Ru6RhAg (P4/mmm)

Ru6RhAg was modelled from Ru6IrAg (P4/mmm; itself made from Fe3Pt by substitution) by replacing Ir by Rh.

Method
The DFT code relaxed the cell in r2SCAN, with the DFT code's soft PAW datasets, plane waves to 500 eV, Gaussian smearing of 0.1 eV. A copy was also relaxed with the hybrid HSE06.

Computing times, on virtual CPUs of a shared AMD EPYC server
Method | k-points | One run
r2SCAN | 11×11×5 | 69 s on 1 CPU
HISS | 9×9×4 | 66 s on 6 CPUs
HSE06 | 9×9×4 | 70 s on 6 CPUs
One run is the wall time to compute the 8-atom cell from scratch, at fixed geometry with those k-points, plus any analysis of its bands, orbitals and charges, which differs between methods.

The resistivity is only the part that phonons cause in a perfect, ordered crystal, by the Boltzmann equation with harmonic phonons and no thermal expansion. In tests, half of 74 compounds measured 1.1 to 2 times r2SCAN's value, or 1.2 to 2.1 times PBEsol's, in part from their defects. A quarter measured more, carbides often several times as much, and a few about a third less than was computed. With a mean free path under about 3 nm a real metal's resistivity begins to saturate. That is left out, and may be why PBEsol puts titanium's and vanadium's about 25% high. Vanadium's is 60% high in r2SCAN, which makes its coupling too strong. The mean over directions is the inverse of the mean conductivity, and is near a polycrystal's value. HSE06 tends to make a metal's bands too wide and its moments too large, so a GGA is often nearer to measurement.

Structure
The crystal is tetragonal (P4/mmm). Its primitive cell in fractional coordinates:
a, b, c = 3.812, 3.812, 7.665 Å; α, β, γ = 90°, 90°, 90°
Ru 0 0.5 0.7581
Ru 0.5 0 0.7581
Ru 0 0 0
Ru 0 0.5 0.2419
Ru 0.5 0 0.2419
Ru 0 0 0.5
Ag 0.5 0.5 0.5
Rh 0.5 0.5 0

Properties
Property | r2SCAN | HSE06
Formation energy (eV/atom) | 0.343 | 0.400
Volume per atom (Å³) | 13.93 | 13.67
Resistivity from phonons at 300 K (mean over directions), in μΩ cm | 21.4 | n/a
Bulk modulus (GPa) | n/a | 303

It has no band gap in r2SCAN, and the states at the Fermi level are mainly Ru d. It has none in HISS or HSE06 either.

Stability
At 0 K, r2SCAN finds no imaginary vibration in a supercell of 256 atoms. In r2SCAN it is unstable against its elements.